Trigonal Sn6GeC9 from first principles

This crystal was modelled from Sn6GeSi9 (R3m; itself made from Si by substitution) by replacing Si by C.

We optimised the atoms and lattice with plane-wave PBE in VASP, keeping the symmetry. For comparison we relaxed it with the machine-learned potential PET-MAD-S 1.6.

Computing times, on virtual CPUs of a shared server
Method | k-points | One run
PBE (VASP) | 9×9×9 | 4.1 min on 12 CPUs
PET-MAD-S 1.6 | n/a | under 1 s on 1 CPU
One run is the wall time to compute the 16-atom cell from scratch, at fixed geometry with those k-points, plus any analysis of its bands, orbitals and charges, which differs between methods.

An atom moved by 1.5 Å as the cell relaxed, so its bonds may not be those that it was built with. A machine-learned potential finds that this structure, once disturbed, distorts and gains at least 284 meV per atom. The density of states is a broadened average over interpolated bands, and can be 20% or more from the value at the Fermi level itself. The formation energy's elemental references include diamond-cubic C.

Property | PBE | PET-MAD-S 1.6
Formation energy (eV/atom) | 1.012 | 1.035
Volume per atom (Å³) | 15.27 | 15.20
Density of states within 0.4 eV of E_F (states/eV per atom) | 0.20 | n/a

It has no band gap in PBE, and the states at the Fermi level are mainly C p and Sn p.

At 0 K, PET-MAD-S 1.6 finds it unstable, with imaginary vibration at the zone centre (down to 198i cm⁻¹). In PBE it is unstable against its elements.

The crystal is trigonal, R3m (No. 160, hexagonal axes), with a = 3.306 Å, c = 77.403 Å. Its sites are C 3a (0, 0, 0.6861), 3a (0, 0, 0.4143), 3a (0, 0, 0.7739), 3a (0, 0, 0.4333), 3a (0, 0, 0.1423), 3a (0, 0, 0.1615), 3a (0, 0, 0.3073), 3a (0, 0, 0.6674), 3a (0, 0, 0.3256); Ge 3a (0, 0, 0.7992); Sn 3a (0, 0, 0.0317), 3a (0, 0, 0.0690), 3a (0, 0, 0.5090), 3a (0, 0, 0.9221), 3a (0, 0, 0.5470), 3a (0, 0, 0.9602).